Computed properties of BaMgF2 (R-3m)

This crystal was built from BaCaF2 (R-3m) by replacing Ca by Mg.

VASP relaxed the cell in r2SCAN, with PBE PAW potentials (F, Mg, Ba_sv_GW), a 520 eV cutoff, Gaussian smearing of 0.1 eV. A copy was also relaxed with the machine-learned potential PET-MAD-S 1.6 and MS-B86bl (VASP).

Computing times, on virtual CPUs of a shared Intel Xeon server
Method | k-points | One run
r2SCAN (VASP) | 10×10×10 | not given
r2SCAN (GPAW) | 10×10×10 | 3.4 min on 8 CPUs
MS2 (GPAW) | 10×10×10 | 4.8 min on 4 CPUs
MS-B86bl (VASP) | 10×10×10 | not given
HSE06 (VASP) | 10×10×10 | not given
PET-MAD-S 1.6 | n/a | under 1 s on 1 CPU
One run is the wall time to compute the 4-atom cell from scratch, at fixed geometry with those k-points, plus any analysis of its bands, orbitals and charges, which differs between methods. HSE06 (VASP) takes its exact exchange from every second k-point along each axis.

A machine-learned potential finds that this structure, once disturbed, distorts and gains at least 36 meV per atom. MS-B86bl is a meta-GGA “made simple”, meant for molecules on metals. The density of states is a broadened average over interpolated bands, and can be 20% or more from the value at the Fermi level itself.

The crystal is trigonal (R-3m). Its primitive cell in JSON:
{"lattice_angstrom": [[2.1528, 3.7288, 0.0], [-2.1528, 3.7288, 0.0], [0.0, -2.4859, 5.829]], "species": ["F", "F", "Mg", "Ba"], "fractional": [[0.386, 0.386, 0.1579], [0.614, 0.614, 0.8421], [0.5, 0.5, 0.5], [0.0, 0.0, 0.0]]}

Formation energy (eV/atom): r2SCAN gives −2.883, PET-MAD-S 1.6 gives −2.869, MS-B86bl gives −2.551
Volume per atom (Å³): r2SCAN gives 23.40, PET-MAD-S 1.6 gives 23.72, MS-B86bl gives 24.34
Bulk modulus (GPa): PET-MAD-S 1.6 gives 49
Density of states at E_F (states/eV per atom): r2SCAN gives 0.11, MS-B86bl gives 0.11
Shear modulus (GPa): PET-MAD-S 1.6 gives 17
Debye temperature from elasticity (K): PET-MAD-S 1.6 gives 259

It has no band gap in r2SCAN. It has none in HSE06 either.

At 0 K, local-orbital LDA in the program SIESTA finds no imaginary vibration at the zone centre, though PET-MAD-S 1.6 finds it unstable, with imaginary vibration in a supercell of 32 atoms (down to 142i cm⁻¹).